Relaxed structures: BaHf4S8

In BaHf4S8, one S atom in 16 (site 2 of 2) was replaced by N, O or Cl. All runs used one cell of 26 atoms, in which the atoms and the lattice relaxed.

N substituting for S (site 2 of 2) in BaHf4S8 (R-3m), 1 in 16, relaxed in r2SCAN:
26
Lattice="-3.5909 6.22 0.2209 3.5912 6.2202 0 -3.1213 1.8021 -14.7672" pbc="T T T"
S -3.436 4.074 -12.556
S -1.654 7.159 -12.556
S -5.216 7.159 -12.446
S -3.433 10.276 -12.417
Hf -1.594 2.993 -11.133
Hf 0.202 6.104 -11.133
Hf -3.39 6.104 -11.023
Hf -1.594 9.214 -11.02
S -1.563 5.049 -9.599
S 0.246 8.151 -9.626
S -3.344 8.133 -9.487
S -1.533 11.27 -9.487
Ba -3.26 10.176 -7.126
S -1.586 2.991 -5.021
S 0.208 6.098 -5.021
S -3.306 6.056 -4.926
S -1.502 9.16 -4.802
Hf -1.508 5.017 -3.453
Hf 0.429 8.046 -3.373
Hf -3.41 8.06 -3.369
Hf -1.503 11.363 -3.369
N 2.148 7.053 -2.697
S 0.346 3.947 -2.092
S -1.478 7.07 -1.92
S 0.321 10.185 -1.92
Ba 3.193 6.45 -0.144

N substituting for S (site 2 of 2) in BaHf4S8 (R-3m), 1 in 16, relaxed in PBEsol:
26
Lattice="-3.5408 6.1335 0.2101 3.5414 6.1339 0 -3.0947 1.7867 -14.5949" pbc="T T T"
S -3.401 4.03 -12.441
S -1.649 7.064 -12.441
S -5.153 7.064 -12.337
S -3.398 10.141 -12.308
Hf -1.586 2.959 -11.004
Hf 0.186 6.027 -11.004
Hf -3.357 6.028 -10.899
Hf -1.585 9.094 -10.896
S -1.56 4.99 -9.461
S 0.229 8.047 -9.486
S -3.312 8.024 -9.354
S -1.522 11.124 -9.354
Ba -3.236 10.047 -7.051
S -1.572 2.946 -4.99
S 0.204 6.022 -4.99
S -3.26 5.971 -4.9
S -1.475 9.03 -4.785
Hf -1.489 4.949 -3.421
Hf 0.412 7.941 -3.331
Hf -3.357 7.954 -3.336
Hf -1.484 11.198 -3.336
N 2.118 6.956 -2.64
S 0.341 3.893 -2.042
S -1.46 6.977 -1.873
S 0.311 10.044 -1.873
Ba 3.152 6.358 -0.148

O substituting for S (site 2 of 2) in BaHf4S8 (R-3m), 1 in 16, relaxed in r2SCAN:
26
Lattice="-3.5753 6.1914 0.2042 3.5743 6.1908 0 -3.1399 1.8128 -14.7724" pbc="T T T"
S -3.455 4.076 -12.581
S -1.683 7.145 -12.581
S -5.226 7.144 -12.48
S -3.453 10.248 -12.45
Hf -1.623 3 -11.145
Hf 0.164 6.097 -11.145
Hf -3.413 6.098 -11.044
Hf -1.625 9.193 -11.04
S -1.599 5.05 -9.608
S 0.205 8.136 -9.632
S -3.37 8.116 -9.503
S -1.565 11.242 -9.503
Ba -3.306 10.163 -7.161
S -1.566 2.95 -5.022
S 0.236 6.072 -5.022
S -3.297 6.03 -4.927
S -1.487 9.113 -4.829
Hf -1.492 4.989 -3.449
Hf 0.38 8.035 -3.402
Hf -3.335 8.053 -3.402
Hf -1.493 11.243 -3.402
O 2.143 7.017 -2.664
S 0.355 3.922 -2.059
S -1.471 7.048 -1.904
S 0.309 10.131 -1.904
Ba 3.191 6.412 -0.139

O substituting for S (site 2 of 2) in BaHf4S8 (R-3m), 1 in 16, relaxed in PBEsol:
26
Lattice="-3.5247 6.1044 0.1975 3.5242 6.1041 0 -3.1049 1.7926 -14.6086" pbc="T T T"
S -3.408 4.025 -12.47
S -1.666 7.042 -12.47
S -5.149 7.042 -12.374
S -3.405 10.105 -12.345
Hf -1.602 2.959 -11.022
Hf 0.161 6.012 -11.022
Hf -3.366 6.013 -10.922
Hf -1.603 9.064 -10.92
S -1.581 4.982 -9.474
S 0.202 8.022 -9.498
S -3.323 7.999 -9.372
S -1.54 11.086 -9.372
Ba -3.265 10.024 -7.084
S -1.559 2.912 -4.995
S 0.223 5.998 -4.995
S -3.259 5.951 -4.906
S -1.466 8.985 -4.811
Hf -1.48 4.924 -3.419
Hf -3.293 7.947 -3.368
Hf 0.363 7.929 -3.362
Hf -1.481 11.086 -3.368
O 2.107 6.922 -2.6
S 0.343 3.871 -2.012
S -1.456 6.956 -1.86
S 0.296 9.991 -1.86
Ba 3.151 6.32 -0.139

Cl substituting for S (site 2 of 2) in BaHf4S8 (R-3m), 1 in 16, relaxed in r2SCAN:
26
Lattice="-3.6033 6.2505 -0.0675 3.6114 6.2551 0 -3.7498 2.1649 -15.3106" pbc="T T T"
Ba -7.243 8.352 -15.306
S -3.686 4.233 -12.996
S -5.467 7.326 -13.03
S -1.898 7.33 -12.996
S -3.681 10.465 -13.004
Hf -3.696 6.304 -11.508
Hf -5.498 9.431 -11.547
Hf -1.892 9.432 -11.513
Hf -3.694 12.556 -11.547
S -1.92 5.279 -9.997
S -3.709 8.381 -10.032
S -0.101 8.398 -10.03
S -1.89 11.531 -10.032
Ba -0.131 4.246 -7.654
S -1.827 9.395 -5.474
S -1.862 3.13 -5.322
S -3.656 6.281 -5.333
S -0.03 6.303 -5.322
Hf -1.855 5.241 -3.866
Hf -3.569 8.41 -3.938
Hf -0.139 8.42 -3.898
Hf -1.845 11.396 -3.938
S -0.056 4.203 -2.366
S -1.85 7.347 -2.373
S -0.065 10.439 -2.373
Cl 1.727 7.343 -2.311

Cl substituting for S (site 2 of 2) in BaHf4S8 (R-3m), 1 in 16, relaxed in PBEsol:
26
Lattice="-3.5501 6.1547 -0.0563 3.555 6.1575 0 -3.6711 2.1195 -15.1425" pbc="T T T"
Ba -7.122 8.217 -15.12
S -3.617 4.168 -12.88
S -5.367 7.203 -12.906
S -1.863 7.206 -12.88
S -3.615 10.297 -12.884
Hf -3.626 6.198 -11.374
Hf -5.402 9.278 -11.41
Hf -1.851 9.279 -11.383
Hf -3.626 12.354 -11.41
S -1.88 5.19 -9.855
S -3.638 8.239 -9.886
S -0.086 8.259 -9.889
S -1.844 11.346 -9.886
Ba -0.105 4.166 -7.572
S -1.788 9.242 -5.418
S -1.833 3.077 -5.296
S -3.595 6.181 -5.303
S -0.026 6.206 -5.296
Hf -3.526 8.27 -3.883
Hf -1.815 11.233 -3.883
Hf -1.821 5.157 -3.817
Hf -0.113 8.275 -3.844
S -0.045 4.131 -2.311
S -1.814 7.233 -2.311
Cl 1.705 7.225 -2.257
S -0.061 10.269 -2.311
